Relaxed structures: ZrSiTe

Films of ZrSiTe with (100) faces were cut to different thicknesses. Each has the bulk's composition, and bare surfaces. The in-plane lattice was held at the bulk's, and all atoms relaxed.

ZrSiTe (P4/nmm), relaxed in PBEsol (Quantum ESPRESSO):
{"group": "P4/nmm", "origin": 2, "cell": {"a": 3.72, "c": 8.925}, "sites": [["Si", "2b", 0.25, 0.75, 0.5], ["Te", "2c", 0.25, 0.25, 0.8715], ["Zr", "2c", 0.25, 0.25, 0.265]]}

The (100) surface of ZrSiTe (P4/nmm), 3.7 Å film, relaxed in PBEsol (Quantum ESPRESSO):
6
Lattice="3.7202 0 0 0 8.9228 0 0 0 14.8584" pbc="T T F"
Te 0 8.669 5.666
Si 1.86 3.83 7.151
Zr 1.86 7.073 7.228
Zr 0 1.85 7.631
Si 0 5.093 7.708
Te 1.86 0.253 9.192

The (100) surface of ZrSiTe (P4/nmm), 9.3 Å film, relaxed in PBEsol (Quantum ESPRESSO):
15
Lattice="3.7202 0 0 0 8.9228 0 0 0 20.4336" pbc="T T F"
Te 0 7.904 6.308
Zr 0 2.332 6.727
Si 1.86 4.322 6.706
Zr 1.86 6.693 8.245
Te 1.86 1.012 8.398
Si 0 4.493 8.365
Zr 0 2.384 10.217
Si 1.86 4.513 10.217
Te 0 7.72 10.217
Te 1.86 1.012 12.035
Si 0 4.493 12.068
Zr 1.86 6.693 12.188
Zr 0 2.332 13.706
Si 1.86 4.322 13.727
Te 0 7.904 14.126

The (100) surface of ZrSiTe (P4/nmm), 14.9 Å film, relaxed in PBEsol (Quantum ESPRESSO):
24
Lattice="3.7202 0 0 0 8.9228 0 0 0 26.0088" pbc="T T F"
Te 0 7.829 6.322
Zr 0 2.313 6.728
Si 1.86 4.305 6.719
Zr 1.86 6.639 8.233
Te 1.86 0.991 8.373
Si 0 4.45 8.357
Zr 0 2.347 10.229
Si 1.86 4.474 10.248
Te 0 7.725 10.191
Si 0 4.453 12.049
Te 1.86 1.126 12.07
Zr 1.86 6.566 12.076
Zr 0 2.357 13.933
Te 0 7.797 13.939
Si 1.86 4.47 13.96
Te 1.86 1.198 15.818
Si 0 4.449 15.761
Zr 1.86 6.576 15.78
Te 0 7.932 17.636
Si 1.86 4.472 17.652
Zr 0 2.284 17.775
Si 0 4.618 19.29
Zr 1.86 6.61 19.281
Te 1.86 1.094 19.687

The (100) surface of ZrSiTe (P4/nmm), 20.4 Å film, relaxed in PBEsol (Quantum ESPRESSO):
33
Lattice="3.7202 0 0 0 8.9228 0 0 0 31.584" pbc="T T F"
Te 0 7.852 6.32
Zr 0 2.34 6.726
Si 1.86 4.323 6.715
Zr 1.86 6.664 8.232
Te 1.86 1.013 8.376
Si 0 4.478 8.365
Zr 0 2.367 10.233
Si 1.86 4.479 10.24
Te 0 7.748 10.186
Te 1.86 1.135 12.074
Si 0 4.474 12.063
Zr 1.86 6.59 12.071
Zr 0 2.379 13.93
Si 1.86 4.476 13.94
Te 0 7.792 13.936
Te 1.86 1.165 15.792
Si 0 4.471 15.792
Zr 1.86 6.58 15.792
Si 1.86 4.476 17.644
Te 0 7.792 17.648
Zr 0 2.379 17.654
Te 1.86 1.135 19.51
Si 0 4.474 19.521
Zr 1.86 6.59 19.513
Si 1.86 4.479 21.344
Zr 0 2.367 21.351
Te 0 7.748 21.398
Te 1.86 1.013 23.208
Si 0 4.478 23.219
Zr 1.86 6.664 23.352
Zr 0 2.34 24.858
Si 1.86 4.323 24.869
Te 0 7.852 25.263
